Relaxed structures: TiMo5Pt2

In TiMo5Pt2, one Ti atom in 4 was replaced by Nb or W. All runs used one cell of 32 atoms, in which the atoms and the lattice relaxed.

TiMo5Pt2 (P-4m2), relaxed in PBEsol:
{"group": "P-4m2", "cell": {"a": 4.961, "c": 4.956}, "sites": [["Mo", "1a", 0, 0, 0], ["Mo", "4k", 0.2478, 0.5, 0.7634], ["Pt", "2g", 0, 0.5, 0.2698], ["Ti", "1d", 0, 0, 0.5]]}

TiMo5Pt2 (P-4m2), relaxed in HSE06:
{"group": "P-4m2", "cell": {"a": 4.96, "c": 4.982}, "sites": [["Mo", "1a", 0, 0, 0], ["Mo", "4k", 0.2472, 0.5, 0.769], ["Pt", "2g", 0, 0.5, 0.2767], ["Ti", "1d", 0, 0, 0.5]]}

TiMo5Pt2 (P-4m2), relaxed in HSEsol:
{"group": "P-4m2", "cell": {"a": 4.93, "c": 4.947}, "sites": [["Mo", "1a", 0, 0, 0], ["Mo", "4k", 0.2473, 0.5, 0.768], ["Pt", "2g", 0, 0.5, 0.2758], ["Ti", "1d", 0, 0, 0.5]]}

Nb substituting for Ti in TiMo5Pt2 (P-4m2), 1 in 4, relaxed in r2SCAN:
{"group": "I-4m2", "cell": {"a": 9.986, "c": 10.007}, "sites": [["Mo", "2c", 0, 0.5, 0.25], ["Mo", "2d", 0, 0.5, 0.75], ["Mo", "4e", 0, 0, 0.253], ["Mo", "16j", 0.1236, 0.2499, 0.867], ["Mo", "16j", 0.1241, 0.2493, 0.368], ["Nb", "2a", 0, 0, 0], ["Pt", "8i", 0, 0.2505, 0.6129], ["Pt", "8i", 0, 0.2536, 0.1167], ["Ti", "2b", 0, 0, 0.5], ["Ti", "4f", 0, 0.5, 0]]}

Nb substituting for Ti in TiMo5Pt2 (P-4m2), 1 in 4, relaxed in PBEsol:
{"group": "I-4m2", "cell": {"a": 9.934, "c": 9.929}, "sites": [["Mo", "2c", 0, 0.5, 0.25], ["Mo", "2d", 0, 0.5, 0.75], ["Mo", "4e", 0, 0, 0.2531], ["Mo", "16j", 0.124, 0.2494, 0.8683], ["Mo", "16j", 0.1243, 0.2491, 0.369], ["Nb", "2a", 0, 0, 0], ["Pt", "8i", 0, 0.2509, 0.6147], ["Pt", "8i", 0, 0.2541, 0.1183], ["Ti", "2b", 0, 0, 0.5], ["Ti", "4f", 0, 0.5, 0.5002]]}

Nb substituting for Ti in TiMo5Pt2 (P-4m2), 1 in 4, relaxed in HSE06:
{"group": "I-4m2", "cell": {"a": 9.919, "c": 10.001}, "sites": [["Mo", "2c", 0, 0.5, 0.25], ["Mo", "2d", 0, 0.5, 0.75], ["Mo", "4e", 0, 0, 0.2532], ["Mo", "16j", 0.1231, 0.2504, 0.8642], ["Mo", "16j", 0.1236, 0.2496, 0.3656], ["Nb", "2a", 0, 0, 0], ["Pt", "8i", 0, 0.25, 0.6105], ["Pt", "8i", 0, 0.2517, 0.1136], ["Ti", "2b", 0, 0, 0.5], ["Ti", "4f", 0, 0.5, 0.0001]]}

W substituting for Ti in TiMo5Pt2 (P-4m2), 1 in 4, relaxed in r2SCAN:
{"group": "I-4m2", "cell": {"a": 9.976, "c": 9.981}, "sites": [["Mo", "2c", 0, 0.5, 0.25], ["Mo", "2d", 0, 0.5, 0.75], ["Mo", "4e", 0, 0, 0.2509], ["Mo", "16j", 0.124, 0.2482, 0.3693], ["Mo", "16j", 0.1243, 0.2464, 0.8701], ["Pt", "8i", 0, 0.2517, 0.6152], ["Pt", "8i", 0, 0.2562, 0.1186], ["Ti", "2b", 0, 0, 0.5], ["Ti", "4f", 0, 0.5, 0.5012], ["W", "2a", 0, 0, 0]]}

W substituting for Ti in TiMo5Pt2 (P-4m2), 1 in 4, relaxed in PBEsol:
{"group": "I-4m2", "cell": {"a": 9.922, "c": 9.913}, "sites": [["Mo", "2c", 0, 0.5, 0.25], ["Mo", "2d", 0, 0.5, 0.75], ["Mo", "4e", 0, 0, 0.2516], ["Mo", "16j", 0.1241, 0.2484, 0.3702], ["Mo", "16j", 0.1245, 0.2465, 0.8708], ["Pt", "8i", 0, 0.2518, 0.6166], ["Pt", "8i", 0, 0.2557, 0.1197], ["Ti", "2b", 0, 0, 0.5], ["Ti", "4f", 0, 0.5, 0.5011], ["W", "2a", 0, 0, 0]]}

W substituting for Ti in TiMo5Pt2 (P-4m2), 1 in 4, relaxed in HSE06:
{"group": "I-4m2", "cell": {"a": 9.923, "c": 9.946}, "sites": [["Mo", "2c", 0, 0.5, 0.25], ["Mo", "2d", 0, 0.5, 0.75], ["Mo", "4e", 0, 0, 0.251], ["Mo", "16j", 0.1239, 0.2485, 0.3671], ["Mo", "16j", 0.1241, 0.247, 0.8682], ["Pt", "8i", 0, 0.2506, 0.6127], ["Pt", "8i", 0, 0.2562, 0.1166], ["Ti", "2b", 0, 0, 0.5], ["Ti", "4f", 0, 0.5, 0.5014], ["W", "2a", 0, 0, 0]]}

W substituting for Ti in TiMo5Pt2 (P-4m2), 1 in 4, relaxed in HSEsol:
{"group": "I-4m2", "cell": {"a": 9.861, "c": 9.888}, "sites": [["Mo", "2c", 0, 0.5, 0.25], ["Mo", "2d", 0, 0.5, 0.75], ["Mo", "4e", 0, 0, 0.2511], ["Mo", "16j", 0.1239, 0.2484, 0.3674], ["Mo", "16j", 0.1241, 0.2468, 0.8686], ["Pt", "8i", 0, 0.2509, 0.6132], ["Pt", "8i", 0, 0.2563, 0.1168], ["Ti", "2b", 0, 0, 0.5], ["Ti", "4f", 0, 0.5, 0.5015], ["W", "2a", 0, 0, 0]]}
